Relaxed structures: MgZnSn2O6

In MgZnSn2O6, every Mg atom was replaced by Ca, Cu or Cd. Each began in the structure of MgZnSn2O6, and the atoms and the lattice relaxed within its symmetry.

CdZnSn2O6 (R3), held on the lattice of MgZnSn2O6, relaxed in PBE (VASP):
{"group": "R3", "cell": {"a": 5.35, "c": 14.305}, "sites": [["Cd", "3a", 0, 0, 0.6292], ["O", "9b", 0.024, 0.6674, 0.4212], ["O", "9b", 0.0664, 0.3593, 0.9161], ["Sn", "3a", 0, 0, 0.1491], ["Sn", "3a", 0, 0, 0.8475], ["Zn", "3a", 0, 0, 0.3623]]}
